Monoclinic Ge4ScBi3Te10 from first principles

Ge4ScBi3Te10 was derived from Ge2Sb2Te5 (Cm) by replacing 75% of the Sb by Bi in an ordered pattern, then replacing Sb by Sc.

r2SCAN: meta-GGA DFT (VASP), gave the structure
r2SCAN0: hybrid DFT (VASP), at the r2SCAN geometry

Computing times, on virtual CPUs of a shared Intel Xeon server
Method | k-points | One run
r2SCAN (VASP) | 3×2×2 | not given
r2SCAN (GPAW) | 3×2×2 | 16 min on 8 CPUs
LAK (VASP) | 3×2×2 | not given
r2SCAN0 (VASP) | 2×1×1 | not given
One run is the wall time to compute the 18-atom cell from scratch, at fixed geometry with those k-points, plus any analysis of its bands, orbitals and charges, which differs between methods.

The r2SCAN0 k-mesh misses a band edge, which was reached by a step of 0.28 eV along the r2SCAN bands. Spin-orbit coupling is left out of the properties listed below, though the crystal holds Bi and Te.

The crystal is monoclinic (Pm). Its primitive cell in extended XYZ format, in Å:
18
Lattice="0 -6.0264 0 -6.9949 0 -6.6973 7.2711 0 -6.9892" pbc="T T T"
Ge -0.096 0 -6.726
Ge 7.066 -3.013 -7.076
Ge -4.442 0 -5.389
Ge 2.555 -3.013 -5.407
Bi -1.401 0 -10.731
Bi -1.523 -3.013 -3.879
Bi 1.652 -3.013 -9.703
Sc 1.744 0 -2.769
Te 1.766 0 -9.739
Te 1.583 -3.013 -2.815
Te -2.637 0 -8.066
Te 4.575 -3.013 -8.205
Te -6.77 0 -6.869
Te 0.206 -3.013 -6.867
Te 2.881 0 -5.442
Te -4.119 -3.013 -5.464
Te -0.989 0 -4.105
Te -1.047 -3.013 -11.159

Property | r2SCAN | r2SCAN0
Band gap (eV) | 0.51 | 1.76
Formation energy (eV/atom) | −0.279 | n/a
Volume per atom (Å³) | 32.67 | n/a
Harmonic-mean electron mass (m_e) | 0.173 | n/a

In r2SCAN the gap is nearly direct; the valence edge is mainly Te p and Ge s; the conduction edge is mainly Bi p. With 4×3×3 k-points in place of 3×2×2, r2SCAN gives a band gap of 0.56 eV.

At 0 K, the machine-learned potential PET-MAD-S 1.6 finds it unstable, with imaginary vibration at the zone centre (down to 90i cm⁻¹).